Relaxed structures from a DFT study of P on Al's site in AlAs (F-43m)

They can include metastable forms and reference structures, such as a clean host or a free molecule. Learned potentials proposed many of the starting structures, and made any amorphous part.

A periodic cell (Al26As27P, charge +2), relaxed in r2SCAN:
54
Lattice="-8.5181 0 8.5181 0 8.5181 8.5181 -8.5181 8.5181 0" pbc="T T T"
Al -2.861 2.864 0.056
Al -5.666 5.664 0.07
Al -5.667 2.832 2.849
Al -2.846 5.66 2.849
Al -2.846 0.061 2.85
Al -0.057 2.861 2.859
Al -8.447 5.662 2.856
Al -5.656 8.452 2.865
As -4.255 4.244 4.262
As -7.091 7.095 4.289
As -9.924 9.931 4.282
Al -5.668 0.06 5.669
Al -8.461 2.863 5.656
Al -11.355 5.701 5.682
Al -5.666 5.657 5.675
Al -0.068 5.667 5.666
Al -8.513 8.513 5.701
Al -2.865 8.456 5.653
Al -11.361 11.349 5.676
Al -5.697 11.358 5.692
As -7.104 4.277 7.105
As -9.937 7.099 7.099
As -4.282 7.1 7.096
As -12.756 9.93 7.111
As -7.098 9.937 7.1
As -9.934 12.747 7.101
P -8.52 0.019 8.517
Al -5.66 2.86 8.463
Al -8.517 5.702 8.518
Al -2.85 5.665 8.452
Al -11.337 8.514 8.522
Al -5.698 8.516 8.515
Al -8.516 11.336 8.521
As -9.932 4.28 9.931
As -12.751 7.097 9.943
As -7.098 7.101 9.936
As -15.643 9.902 9.911
As -9.937 9.936 9.937
As -4.277 9.93 9.927
As -7.096 12.745 9.941
As -12.77 12.792 9.949
As -9.892 15.653 9.897
Al -8.521 8.515 11.336
Al -11.345 11.355 11.339
Al -5.682 5.7 11.353
As -9.941 7.101 12.751
As -7.108 9.93 12.756
As -12.781 9.966 12.775
As -15.605 12.794 12.784
As -9.955 12.792 12.767
As -12.776 15.625 12.775
As -9.911 9.908 15.641
As -12.789 12.794 15.602
As -15.659 15.655 15.662

A periodic cell (Al26As27P), relaxed in r2SCAN:
54
Lattice="-8.5181 0 8.5181 0 8.5181 8.5181 -8.5181 8.5181 0" pbc="T T T"
P -8.473 8.43 0.043
Al -2.808 2.817 0.058
Al -0.023 2.842 2.842
Al -5.694 2.908 2.823
Al -5.681 8.506 2.835
Al -2.901 0.024 2.904
Al -8.561 5.692 2.868
As -4.261 4.304 4.258
As -7.12 7.122 4.262
As -9.958 9.969 4.277
Al -5.611 0.027 5.62
Al -8.462 2.818 5.711
Al -2.824 2.904 5.69
Al -11.34 5.661 5.695
Al -5.684 5.711 5.677
Al -8.529 8.546 5.686
Al -2.801 8.476 5.718
Al -5.66 11.341 5.688
As -7.087 4.287 7.105
As -9.934 7.112 7.101
As -4.267 7.107 7.125
As -12.754 9.972 7.079
As -7.102 9.955 7.112
As -9.923 12.844 7.115
Al -5.674 2.843 8.493
Al -14.163 5.691 8.478
Al -8.511 5.699 8.524
Al -11.348 8.546 8.508
Al -5.682 8.538 8.536
Al -8.516 11.393 8.519
Al -11.385 14.204 8.564
As -9.929 4.287 9.949
As -12.769 7.121 9.918
As -15.635 9.968 9.915
As -9.922 9.956 9.935
As -7.115 12.851 9.921
As -7.087 7.105 9.951
As -4.279 9.965 9.967
As -12.788 12.744 9.956
As -10.084 15.621 10.067
Al -11.357 5.71 11.355
Al -8.499 8.539 11.357
Al -11.348 11.341 11.376
Al -14.193 14.183 11.362
As -9.91 7.106 12.772
As -12.752 9.91 12.803
As -7.068 9.966 12.759
As -15.6 12.745 12.768
As -9.925 12.736 12.82
As -12.768 15.58 12.788
Al -16.99 14.205 14.174
As -15.483 15.623 15.477
As -12.733 12.735 15.629
As -9.859 9.9 15.698

A periodic cell (Al26As27P, charge -2), relaxed in r2SCAN:
54
Lattice="-8.5181 0 8.5181 0 8.5181 8.5181 -8.5181 8.5181 0" pbc="T T T"
Al -2.761 2.802 0.05
Al -5.681 2.92 2.841
Al -8.558 5.724 2.889
Al -11.375 8.578 2.943
As -4.238 4.316 4.28
As -7.087 7.153 4.252
As -9.9 10.016 4.278
Al -11.319 5.664 5.713
Al -5.701 5.715 5.695
Al -2.821 8.509 5.699
Al -14.096 8.57 5.668
Al -8.509 8.555 5.688
Al -11.319 11.403 5.717
Al -8.468 2.795 5.765
As -7.059 4.264 7.139
As -9.909 7.121 7.126
As -4.282 7.123 7.113
As -12.755 10.012 7.134
As -7.076 9.978 7.117
As -9.912 12.835 7.119
P -0.483 7.844 8.063
Al -14.149 5.726 8.475
Al -8.491 5.681 8.545
Al -2.8 5.764 8.529
Al -5.668 8.544 8.548
Al -11.345 8.556 8.526
Al -8.508 11.402 8.528
Al -14.243 11.317 8.653
As -15.758 9.847 9.786
As -12.779 7.15 9.947
As -12.756 12.792 9.92
As -7.103 12.872 9.933
As -9.898 4.265 9.977
As -7.061 7.104 9.976
As -9.917 9.979 9.961
As -4.258 9.979 9.984
As -10.133 15.596 10.142
Al -11.339 5.717 11.34
Al -14.275 8.639 11.274
Al -16.9 11.315 11.302
Al -8.488 8.544 11.371
Al -11.374 11.382 11.387
Al -14.15 14.172 11.398
As -9.92 7.124 12.761
As -12.776 9.915 12.778
As -7.052 9.975 12.783
As -9.896 12.733 12.84
As -15.625 12.786 12.79
As -12.732 15.617 12.821
Al -8.493 5.754 14.227
Al -14.165 11.38 14.18
As -15.424 15.6 15.434
As -9.923 9.878 15.641
As -12.716 12.738 15.655

A periodic cell (Al26As27P, charge -1, atomic moments summing to 0.5 μB), relaxed in r2SCAN:
54
Lattice="-8.5181 0 8.5181 0 8.5181 8.5181 -8.5181 8.5181 0" pbc="T T T"
P -7.896 7.86 0.615
Al -0.043 2.847 2.805
Al -5.702 2.886 2.816
Al -8.524 5.705 2.857
As -4.277 4.311 4.242
As -7.11 7.137 4.273
As -9.973 9.974 4.252
Al -2.849 2.902 5.667
Al -5.689 5.721 5.684
Al -8.54 8.553 5.67
As -7.121 4.286 7.07
As -9.959 7.127 7.077
As -4.265 7.147 7.093
As -12.781 9.977 7.064
As -7.118 9.978 7.083
As -9.943 12.839 7.095
Al -5.709 2.853 8.472
Al -14.172 5.699 8.515
Al -8.535 5.696 8.5
Al -2.873 5.716 8.523
Al -11.364 8.554 8.497
Al -5.694 8.553 8.511
Al -8.528 11.398 8.508
As -9.961 4.285 9.916
As -12.758 7.134 9.927
As -7.123 7.13 9.917
As -9.952 9.979 9.919
As -4.283 9.994 9.915
As -12.811 12.78 9.921
As -7.116 12.823 9.92
As -15.573 9.956 9.972
As -10.039 15.594 10.051
Al -11.348 5.718 11.349
Al -5.712 5.691 11.326
Al -8.526 8.556 11.347
Al -14.167 8.528 11.384
Al -2.905 8.568 11.357
Al -11.372 11.387 11.366
As -15.635 12.778 12.745
As -12.813 15.629 12.744
As -9.94 7.145 12.775
As -12.753 9.956 12.802
As -7.121 9.997 12.757
As -9.943 12.785 12.79
Al -5.677 8.572 14.134
Al -8.513 5.716 14.169
Al -8.602 11.321 14.249
Al -14.189 11.386 14.184
Al -11.381 14.208 14.172
Al -11.283 8.612 14.272
As -15.495 15.594 15.522
As -12.759 12.781 15.612
As -9.8 9.846 15.756
Al -11.303 11.318 16.957

A periodic cell (Al26As27P, charge -2), relaxed in r2SCAN:
54
Lattice="-8.5181 0 8.5181 0 8.5181 8.5181 -8.5181 8.5181 0" pbc="T T T"
Al -5.824 5.834 0.067
P -7.962 7.83 0.439
Al -0.053 2.78 2.759
Al -5.699 8.505 2.85
As -4.297 4.3 4.252
As -7.137 7.104 4.285
As -9.99 9.955 4.253
Al -2.846 2.9 5.678
Al -5.713 5.703 5.712
Al -8.562 8.531 5.68
As -7.151 4.253 7.083
As -9.991 7.095 7.08
As -4.274 7.132 7.111
As -12.789 9.971 7.064
As -7.137 9.965 7.094
As -9.949 12.853 7.109
Al -5.748 2.807 8.494
Al -8.563 5.671 8.513
Al -11.38 8.537 8.506
Al -5.707 8.543 8.528
Al -8.55 11.386 8.524
Al -2.886 5.715 8.577
As -9.993 4.249 9.912
As -12.762 7.127 9.948
As -7.145 7.113 9.932
As -15.607 9.879 9.932
As -9.983 9.973 9.942
As -4.289 9.987 9.923
As -12.84 12.743 9.926
As -7.16 12.807 9.955
As -10.078 15.576 10.096
Al -5.73 5.66 11.344
Al -5.728 11.381 11.336
Al -11.355 5.698 11.351
Al -8.548 8.546 11.367
Al -2.917 8.53 11.357
Al -11.414 11.364 11.404
Al -8.591 14.204 11.395
As -15.671 12.723 12.723
As -12.821 15.607 12.741
As -9.984 7.146 12.792
As -12.801 9.914 12.818
As -7.157 10.008 12.775
As -9.975 12.756 12.827
Al -8.516 5.703 14.134
Al -5.665 8.578 14.093
Al -14.197 11.391 14.208
Al -11.451 14.157 14.211
Al -11.302 8.627 14.305
Al -8.665 11.289 14.293
As -15.442 15.567 15.358
As -12.863 12.815 15.702
As -9.831 9.834 15.802
Al -11.351 11.319 16.915

A periodic cell (Al26As27P, charge -2), relaxed in r2SCAN:
54
Lattice="-8.5181 0 8.5181 0 8.5181 8.5181 -8.5181 8.5181 0" pbc="T T T"
Al -2.83 2.895 0.077
Al -5.707 2.924 2.831
Al -8.587 5.764 2.837
Al -2.882 0.037 2.903
As -7.11 7.157 4.239
As -4.267 4.321 4.271
As -9.936 9.991 4.266
Al -5.629 0.031 5.66
Al -8.459 2.888 5.712
Al -2.838 2.879 5.699
Al -11.343 5.672 5.706
Al -5.721 5.728 5.687
Al -8.529 8.547 5.682
Al -2.593 8.339 5.949
As -7.054 4.281 7.143
As -9.931 7.12 7.125
As -12.785 9.991 7.119
As -7.098 9.965 7.119
As -9.945 12.833 7.11
As -4.314 7.077 7.158
P -0.643 8.005 7.908
Al -8.51 5.682 8.543
Al -14.213 5.761 8.467
Al -11.37 8.548 8.53
Al -8.532 11.399 8.523
Al -5.693 8.534 8.553
Al -14.282 11.275 8.639
Al -11.428 14.172 8.581
As -15.755 9.797 9.815
As -12.809 7.151 9.946
As -7.132 12.877 9.923
As -9.911 4.285 10.002
As -7.077 7.092 9.98
As -9.934 9.967 9.96
As -4.284 9.988 9.974
As -12.796 12.697 9.977
As -10.154 15.613 10.03
Al -11.363 5.731 11.343
Al -14.232 8.662 11.335
Al -16.933 11.277 11.289
Al -8.502 8.535 11.367
Al -14.176 14.145 11.398
Al -11.392 11.301 11.453
As -9.89 7.079 12.751
As -7.078 9.984 12.775
As -15.595 12.697 12.778
As -9.923 12.778 12.795
As -12.764 15.611 12.804
As -12.677 9.789 12.902
Al -14.121 11.303 14.184
Al -16.982 14.173 14.153
As -15.532 15.612 15.429
As -9.971 10.13 15.609
As -12.774 12.782 15.646

A periodic cell (Al63As64P, charge +2), relaxed in r2SCAN:
128
Lattice="-11.3574 0 11.3574 0 11.3574 11.3574 -11.3574 11.3574 0" pbc="T T T"
Al -5.681 5.681 0.015
Al -2.857 2.858 0.061
Al -8.502 8.502 0.068
Al -2.851 0.064 2.853
Al -5.689 2.847 2.851
Al -0.061 2.857 2.857
Al -8.504 5.662 2.853
Al -2.85 5.687 2.852
Al -11.289 8.501 2.857
Al -5.665 8.502 2.854
Al -8.497 11.292 2.862
As -4.259 4.257 4.261
As -7.095 7.094 4.262
As -9.934 9.937 4.287
As -12.773 12.777 4.283
Al -5.678 0.011 5.679
Al -8.506 2.848 5.668
Al -2.849 2.848 5.692
Al -11.342 5.68 5.677
Al -5.677 5.673 5.68
Al -0.014 5.68 5.681
Al -14.193 8.526 5.683
Al -8.503 8.501 5.693
Al -2.852 8.502 5.667
Al -5.679 11.339 5.679
Al -11.355 11.357 5.709
Al -8.522 14.197 5.688
As -7.097 4.257 7.099
As -9.938 7.101 7.104
As -4.26 7.094 7.098
As -12.778 9.936 7.105
As -7.102 9.938 7.104
As -15.612 12.775 7.104
As -9.932 12.782 7.105
As -12.774 15.611 7.103
Al -8.505 0.063 8.505
Al -5.667 2.847 8.509
Al -11.297 2.859 8.5
Al -14.195 5.69 8.52
Al -8.505 5.687 8.508
Al -2.851 5.663 8.507
Al -17.032 8.526 8.522
Al -11.353 8.522 8.524
Al -5.69 8.502 8.506
Al -0.066 8.503 8.503
Al -2.86 11.294 8.497
Al -14.191 11.36 8.525
Al -8.522 11.354 8.524
Al -11.359 14.191 8.525
Al -5.688 14.197 8.521
Al -8.524 17.033 8.524
As -9.94 4.282 9.94
As -12.78 7.106 9.935
As -7.102 7.102 9.939
As -15.611 9.936 9.937
As -9.938 9.94 9.939
As -4.283 9.938 9.935
As -18.434 12.777 9.942
As -12.775 12.777 9.94
As -7.103 12.782 9.933
As -15.612 15.611 9.941
As -9.934 15.613 9.936
As -12.777 18.432 9.938
Al -8.501 2.857 11.298
Al -5.676 5.68 11.345
Al -2.854 8.503 11.292
P -11.359 0.009 11.357
Al -11.357 5.708 11.358
Al -14.192 8.523 11.362
Al -8.522 8.523 11.354
Al -17.008 11.357 11.36
Al -11.357 11.357 11.358
Al -5.706 11.358 11.356
Al -14.191 14.191 11.356
Al -8.523 14.191 11.361
Al -11.357 17.008 11.359
As -21.33 12.737 12.743
As -12.731 21.335 12.735
As -12.775 4.283 12.776
As -15.612 7.102 12.777
As -9.935 7.106 12.78
As -18.43 9.937 12.781
As -12.776 9.94 12.776
As -7.103 9.937 12.778
As -15.611 12.782 12.782
As -9.939 12.777 12.776
As -4.28 12.777 12.774
As -18.468 15.607 12.783
As -12.78 15.612 12.781
As -7.101 15.611 12.776
As -9.935 18.431 12.78
As -15.599 18.475 12.78
Al -8.52 5.689 14.195
Al -11.361 8.523 14.192
Al -5.682 8.526 14.193
Al -14.192 11.353 14.192
Al -8.523 11.36 14.192
Al -17.028 14.197 14.193
Al -11.354 14.191 14.192
Al -14.192 17.032 14.191
As -12.776 7.102 15.612
As -15.612 9.939 15.613
As -9.936 9.937 15.611
As -18.468 12.787 15.605
As -12.782 12.782 15.611
As -7.102 12.775 15.613
As -21.29 15.607 15.605
As -15.618 15.624 15.616
As -9.939 15.611 15.613
As -18.455 18.462 15.617
As -12.78 18.474 15.6
As -15.6 21.297 15.601
Al -8.522 8.526 17.032
Al -11.359 11.358 17.008
Al -14.194 14.197 17.026
Al -17.037 17.042 17.036
As -12.78 9.938 18.431
As -9.941 12.777 18.433
As -15.605 12.787 18.467
As -18.456 15.624 18.455
As -12.784 15.608 18.467
As -21.293 18.475 18.473
As -15.618 18.462 18.454
As -18.472 21.297 18.472
As -12.743 12.74 21.328
As -15.605 15.608 21.289
As -18.473 18.475 21.292
As -21.339 21.337 21.341

A periodic cell (Al63As64P), relaxed in r2SCAN:
128
Lattice="-11.3574 0 11.3574 0 11.3574 11.3574 -11.3574 11.3574 0" pbc="T T T"
Al -2.835 2.828 0.04
Al -0.029 2.844 2.846
Al -5.695 2.854 2.844
Al -8.53 5.705 2.828
Al -8.536 11.341 2.821
As -4.266 4.274 4.258
As -7.105 7.115 4.254
As -9.956 9.943 4.257
As -12.797 12.782 4.269
Al -8.515 2.854 5.664
Al -2.849 2.855 5.686
Al -5.684 5.695 5.675
Al -8.529 8.525 5.674
Al -5.677 11.341 5.682
Al -11.369 11.363 5.682
Al -8.519 14.184 5.678
Al -11.354 17.024 5.675
As -7.101 4.274 7.093
As -9.945 7.103 7.096
As -4.262 7.114 7.096
As -12.783 9.939 7.1
As -7.109 9.938 7.104
As -15.622 12.786 7.094
As -9.946 12.78 7.101
As -12.785 15.63 7.103
Al -8.468 0.003 8.465
Al -11.319 2.828 8.524
Al -5.671 2.855 8.509
Al -8.516 5.693 8.513
Al -2.837 5.702 8.522
Al -11.363 8.518 8.519
Al -5.685 8.52 8.522
Al -2.817 11.323 8.542
Al -14.203 11.364 8.513
Al -8.525 11.361 8.523
Al -11.365 14.204 8.518
Al -5.67 14.18 8.525
Al -8.514 17.022 8.515
As -9.932 4.272 9.934
As -12.78 7.092 9.935
As -7.099 7.099 9.943
As -15.616 9.939 9.933
As -9.942 9.938 9.939
As -18.446 12.783 9.92
As -12.78 12.78 9.936
As -7.103 12.779 9.943
As -15.613 15.63 9.932
As -9.945 15.62 9.94
As -12.775 18.484 9.942
As -4.267 9.934 9.951
Al -8.511 2.845 11.329
Al -17.033 11.363 11.347
Al -11.358 5.682 11.358
Al -14.196 8.518 11.354
Al -8.521 8.516 11.36
Al -11.359 11.361 11.356
Al -5.687 11.358 11.366
Al -14.198 14.203 11.351
Al -8.524 14.202 11.359
Al -17.042 17.023 11.362
Al -5.671 17.022 11.357
Al -11.362 17.05 11.354
Al -14.223 19.867 11.38
P -11.348 22.686 11.368
As -12.782 4.272 12.784
As -15.619 7.103 12.772
As -9.936 7.092 12.78
As -18.458 9.942 12.761
As -12.776 9.938 12.775
As -7.102 9.935 12.782
As -21.301 12.823 12.769
As -15.614 12.78 12.771
As -9.939 12.779 12.778
As -4.276 12.779 12.795
As -18.461 15.599 12.777
As -12.776 15.62 12.771
As -7.11 15.629 12.779
As -15.632 18.434 12.787
As -9.95 18.487 12.766
As -12.894 21.266 12.874
Al -14.203 5.692 14.2
Al -17.041 8.524 14.188
Al -11.356 8.516 14.195
Al -14.193 11.361 14.191
Al -8.517 11.36 14.2
Al -2.895 11.359 14.248
Al -17.038 14.184 14.197
Al -11.357 14.202 14.193
Al -19.878 17.018 14.196
Al -14.201 17.021 14.203
Al -17.043 19.865 14.204
Al -11.387 19.875 14.211
As -12.772 7.099 15.618
As -15.612 9.939 15.607
As -9.934 9.935 15.616
As -18.465 12.761 15.609
As -12.773 12.779 15.614
As -7.098 12.783 15.619
As -21.298 15.599 15.613
As -15.615 15.595 15.623
As -9.937 15.63 15.606
As -18.458 18.435 15.617
As -12.786 18.437 15.632
As -15.642 21.281 15.643
Al -14.194 8.52 17.032
Al -11.35 11.359 17.03
Al -14.192 14.18 17.047
Al -17.034 17.016 17.04
Al -11.36 17.021 17.045
Al -19.87 19.866 17.032
Al -14.203 19.865 17.045
Al -17.037 22.709 17.037
As -9.921 12.779 18.44
As -21.287 18.435 18.443
As -18.431 21.281 18.433
As -12.765 9.935 18.45
As -15.599 12.756 18.475
As -18.451 15.595 18.459
As -12.769 15.59 18.472
As -15.611 18.433 18.463
Al -14.191 17.012 19.883
Al -22.695 19.868 19.853
Al -17.029 19.866 19.871
As -21.199 21.268 21.182
As -12.752 12.785 21.322
As -15.602 15.59 21.305
As -18.442 18.437 21.288
Al -19.862 19.875 22.688

A periodic cell (Al63As64P, charge -1, atomic moments summing to 0.5 μB), relaxed in r2SCAN:
128
Lattice="-11.3574 0 11.3574 0 11.3574 11.3574 -11.3574 11.3574 0" pbc="T T T"
Al -8.504 8.518 0.012
P -10.708 10.693 0.644
Al -0.04 2.832 2.818
Al -8.517 5.678 2.838
Al -11.345 8.521 2.848
Al -8.5 11.338 2.854
As -4.258 4.265 4.259
As -7.095 7.105 4.26
As -9.932 9.937 4.283
As -12.784 12.773 4.266
Al -8.523 2.84 5.681
Al -2.841 2.843 5.68
Al -5.675 5.685 5.681
Al -8.515 8.519 5.692
Al -11.355 11.353 5.685
As -7.097 4.265 7.098
As -9.936 7.094 7.101
As -4.254 7.108 7.102
As -12.781 9.935 7.099
As -7.09 9.938 7.106
As -15.619 12.777 7.093
As -9.937 12.78 7.1
As -12.778 15.622 7.099
Al -8.512 0.032 8.48
Al -5.674 2.844 8.514
Al -8.525 5.673 8.525
Al -2.833 5.691 8.523
Al -11.36 8.51 8.518
Al -5.668 8.528 8.533
Al -14.198 11.357 8.514
Al -8.513 11.36 8.521
Al -11.355 14.201 8.517
As -9.959 4.248 9.911
As -12.777 7.087 9.936
As -7.094 7.094 9.944
As -15.613 9.935 9.933
As -9.939 9.937 9.936
As -4.247 9.963 9.923
As -18.445 12.774 9.928
As -12.777 12.78 9.936
As -7.092 12.778 9.941
As -15.614 15.623 9.936
As -9.935 15.618 9.938
As -12.769 18.468 9.946
Al -8.535 2.835 11.314
Al -2.855 8.532 11.345
Al -11.355 5.657 11.358
Al -14.194 8.509 11.353
Al -8.518 8.514 11.359
Al -17.027 11.353 11.358
Al -11.356 11.358 11.357
Al -5.664 11.356 11.365
Al -14.196 14.201 11.358
Al -8.511 14.2 11.358
Al -17.039 17.025 11.371
Al -11.35 17.038 11.364
As -12.801 4.247 12.753
As -15.61 7.093 12.778
As -9.939 7.091 12.775
As -18.428 9.935 12.781
As -12.777 9.937 12.775
As -7.1 9.937 12.777
As -21.241 12.803 12.824
As -15.612 12.78 12.777
As -9.937 12.78 12.778
As -4.255 12.807 12.757
As -18.47 15.591 12.771
As -12.775 15.619 12.778
As -7.094 15.621 12.779
As -9.933 18.449 12.78
As -15.614 18.452 12.777
As -12.857 21.247 12.864
Al -14.186 5.671 14.189
Al -17.019 8.518 14.198
Al -11.355 8.514 14.196
Al -5.68 8.512 14.195
Al -14.192 11.36 14.202
Al -8.515 11.358 14.199
Al -2.877 11.387 14.2
Al -17.042 14.185 14.204
Al -11.356 14.2 14.203
Al -5.675 14.197 14.19
Al -19.881 17.018 14.19
Al -14.188 17.041 14.208
As -12.768 7.093 15.62
As -15.605 9.938 15.624
As -9.937 9.937 15.615
As -18.432 12.756 15.638
As -12.772 12.778 15.622
As -7.094 12.779 15.62
As -21.3 15.59 15.6
As -15.616 15.613 15.611
As -9.934 15.622 15.62
As -18.461 18.444 15.61
As -12.759 18.439 15.636
As -15.621 21.292 15.615
Al -14.179 8.527 17.047
Al -19.866 14.184 17.028
Al -14.2 14.197 17.048
Al -22.7 17.024 17.033
Al -17.037 17.027 17.035
Al -19.876 19.87 17.034
Al -14.193 19.865 17.029
Al -17.037 22.699 17.035
Al -17.009 11.358 17.062
Al -11.348 11.356 17.05
Al -11.364 17.017 17.056
As -12.79 9.963 18.468
As -15.598 12.771 18.473
As -9.956 12.808 18.459
As -18.461 15.613 18.455
As -12.774 15.605 18.466
As -21.294 18.453 18.46
As -15.62 18.455 18.45
As -18.457 21.292 18.452
Al -11.369 8.534 19.863
Al -11.45 14.13 19.939
Al -17.024 14.197 19.871
Al -19.863 17.04 19.884
Al -14.203 17.021 19.868
Al -17.041 19.865 19.878
Al -14.121 11.448 19.95
As -21.203 21.249 21.219
As -15.605 15.603 21.296
As -18.432 18.438 21.312
As -12.646 12.658 21.425
Al -14.132 14.129 22.621
Al -17.013 17.015 22.707

A periodic cell (Al63As64P, charge +1, atomic moments summing to 0.5 μB), relaxed in r2SCAN:
128
Lattice="-11.3574 0 11.3574 0 11.3574 11.3574 -11.3574 11.3574 0" pbc="T T T"
Al -2.849 2.845 0.048
Al -5.676 5.671 0.006
Al -8.505 8.507 0.019
P -11.355 11.353 0.002
Al -5.69 2.848 2.847
Al -8.516 5.68 2.84
Al -2.848 5.688 2.847
Al -5.674 8.511 2.842
Al -8.518 11.315 2.84
Al -2.872 0.029 2.87
Al -0.045 2.849 2.851
Al -11.339 8.507 2.853
As -4.262 4.263 4.26
As -7.1 7.102 4.257
As -9.944 9.937 4.269
As -12.784 12.777 4.274
Al -5.678 0.002 5.679
Al -8.51 2.848 5.667
Al -2.848 2.848 5.688
Al -11.351 5.671 5.681
Al -5.68 5.682 5.677
Al -0.006 5.671 5.677
Al -14.197 8.514 5.684
Al -8.515 8.511 5.683
Al -2.844 8.51 5.671
Al -5.678 11.341 5.679
Al -11.361 11.357 5.694
Al -8.521 14.189 5.681
As -7.097 4.263 7.095
As -9.941 7.1 7.099
As -4.26 7.101 7.097
As -12.78 9.935 7.101
As -7.104 9.937 7.102
As -15.616 12.778 7.099
As -9.938 12.778 7.102
As -12.778 15.617 7.103
Al -8.487 0.029 8.485
Al -11.309 2.845 8.508
Al -5.669 2.848 8.509
Al -14.193 5.673 8.521
Al -8.51 5.688 8.509
Al -2.843 5.679 8.514
Al -17.03 8.514 8.517
Al -11.357 8.519 8.52
Al -5.686 8.51 8.514
Al -0.021 8.505 8.501
Al -2.839 11.309 8.518
Al -14.196 11.359 8.519
Al -8.523 11.354 8.522
Al -11.36 14.194 8.521
Al -5.68 14.188 8.522
Al -8.518 17.026 8.518
As -9.936 4.276 9.936
As -12.78 7.099 9.935
As -7.1 7.099 9.94
As -15.614 9.935 9.934
As -9.94 9.937 9.939
As -4.273 9.935 9.943
As -18.44 12.777 9.93
As -12.777 12.776 9.937
As -7.103 12.778 9.937
As -15.612 15.617 9.936
As -9.938 15.615 9.937
As -12.775 18.455 9.939
Al -8.506 2.849 11.312
Al -2.857 8.504 11.337
Al -11.358 5.694 11.357
Al -5.68 5.671 11.352
Al -14.194 8.519 11.358
Al -8.521 8.518 11.356
Al -17.021 11.357 11.353
Al -11.358 11.357 11.357
Al -5.695 11.356 11.36
Al -14.194 14.194 11.354
Al -8.523 14.194 11.359
Al -11.358 17.026 11.356
As -12.779 4.276 12.779
As -15.616 7.1 12.774
As -9.935 7.099 12.779
As -18.445 9.937 12.77
As -12.776 9.937 12.775
As -7.102 9.934 12.78
As -21.314 12.783 12.757
As -15.613 12.778 12.776
As -9.938 12.776 12.776
As -4.277 12.776 12.784
As -18.464 15.603 12.778
As -12.778 15.615 12.776
As -7.104 15.617 12.777
As -15.616 18.453 12.783
As -9.942 18.456 12.773
As -12.817 21.296 12.809
Al -8.521 5.674 14.194
Al -11.359 8.518 14.194
Al -5.684 8.514 14.197
Al -14.193 11.354 14.192
Al -8.52 11.358 14.195
Al -17.034 14.188 14.194
Al -11.355 14.194 14.192
Al -14.197 17.025 14.197
As -12.775 7.099 15.615
As -15.613 9.937 15.611
As -9.935 9.934 15.613
As -18.467 12.772 15.605
As -12.777 12.778 15.611
As -7.1 12.777 15.615
As -21.294 15.603 15.608
As -15.618 15.608 15.618
As -9.938 15.617 15.61
As -18.456 18.447 15.616
As -12.783 18.454 15.615
As -15.621 21.285 15.621
Al -8.518 8.514 17.03
Al -11.355 11.356 17.019
Al -14.193 14.187 17.034
Al -17.036 17.029 17.036
As -12.772 9.935 18.442
As -9.931 12.776 18.437
As -15.603 12.77 18.469
As -18.454 15.608 18.455
As -12.777 15.6 18.466
As -15.615 18.447 18.457
As -21.289 18.453 18.456
As -18.451 21.285 18.451
As -12.752 12.77 21.321
As -15.605 15.6 21.295
As -18.457 18.454 21.289
As -21.263 21.297 21.256

A periodic cell (Al26As27P), relaxed in r2SCAN:
54
Lattice="-8.5181 0 8.5181 0 8.5181 8.5181 -8.5181 8.5181 0" pbc="T T T"
Al -2.797 2.83 0.109
Al -5.631 5.668 0.082
Al -5.637 2.851 2.89
Al -8.447 5.668 2.896
Al -2.821 5.678 2.862
Al -11.315 8.57 2.907
As -4.224 4.268 4.306
As -7.062 7.124 4.287
As -9.88 9.962 4.307
Al -8.424 2.828 5.731
Al -11.307 5.68 5.74
Al -5.67 5.678 5.708
Al -8.485 8.516 5.721
Al -2.859 8.496 5.669
Al -14.136 8.57 5.732
Al -11.327 11.35 5.72
Al -8.531 14.161 5.68
As -4.262 7.1 7.128
As -7.06 9.942 7.141
As -9.911 12.756 7.142
As -7.05 4.257 7.157
As -9.893 7.102 7.152
As -12.739 9.964 7.169
P -0.724 7.724 7.806
Al -11.379 14.156 8.52
Al -8.481 5.67 8.566
Al -11.326 8.514 8.56
Al -5.661 8.508 8.56
Al -14.219 11.309 8.639
Al -8.491 11.34 8.556
As -15.708 9.853 9.861
As -9.887 4.26 10.001
As -12.759 7.124 9.987
As -7.059 7.093 9.992
As -9.91 9.943 9.984
As -4.243 9.929 9.991
As -12.759 12.768 9.988
As -7.07 12.765 9.976
As -9.961 15.568 9.966
Al -14.237 8.604 11.329
Al -8.489 8.512 11.385
Al -16.926 11.312 11.352
Al -11.336 11.357 11.405
Al -14.15 14.194 11.413
As -9.917 7.1 12.786
As -12.77 9.947 12.799
As -7.054 9.929 12.804
As -15.58 12.778 12.809
As -9.902 12.763 12.835
As -12.724 15.626 12.838
Al -14.165 11.361 14.23
As -9.924 9.901 15.642
As -15.597 15.573 15.609
As -12.727 12.763 15.664

A periodic cell (Al26As27P, charge -1, atomic moments summing to 0.4 μB), relaxed in r2SCAN:
54
Lattice="-8.5181 0 8.5181 0 8.5181 8.5181 -8.5181 8.5181 0" pbc="T T T"
Al -2.872 2.87 0.028
P -0.266 0.174 0.291
As -4.3 4.301 4.243
As -7.162 7.136 4.239
As -9.988 9.977 4.226
Al -8.522 2.831 5.701
Al -2.86 2.884 5.665
Al -5.725 5.723 5.659
Al -2.848 8.524 5.711
Al -8.576 8.561 5.662
Al -5.718 11.389 5.686
As -7.128 4.307 7.091
As -9.979 7.135 7.092
As -4.311 7.123 7.11
As -12.806 9.97 7.054
As -7.147 9.966 7.098
As -9.958 12.832 7.083
Al -5.687 2.87 8.482
Al -8.562 5.712 8.517
Al -2.915 5.656 8.52
Al -11.405 8.565 8.508
Al -5.723 8.555 8.532
Al -8.565 11.399 8.52
As -9.985 4.311 9.95
As -12.826 7.142 9.919
As -7.139 7.126 9.943
As -9.981 9.975 9.944
As -15.612 10.075 9.933
As -12.834 12.774 9.946
As -7.144 12.842 9.916
As -4.303 9.978 9.952
As -10.146 15.526 10.034
Al -8.554 2.882 11.346
Al -14.249 8.559 11.334
Al -5.738 11.406 11.342
Al -11.401 5.739 11.356
Al -5.715 5.696 11.363
Al -2.907 8.526 11.366
Al -8.55 8.56 11.368
Al -11.408 11.373 11.385
Al -8.597 14.198 11.366
As -9.955 7.128 12.787
As -12.82 9.938 12.812
As -7.107 9.962 12.781
As -15.658 12.802 12.778
As -9.967 12.767 12.821
As -12.813 15.628 12.78
Al -8.478 5.752 14.223
Al -11.402 14.21 14.203
Al -14.234 16.998 14.2
As -12.811 12.796 15.636
As -15.664 15.728 15.627
As -9.969 9.994 15.653
Al -14.261 14.272 16.97
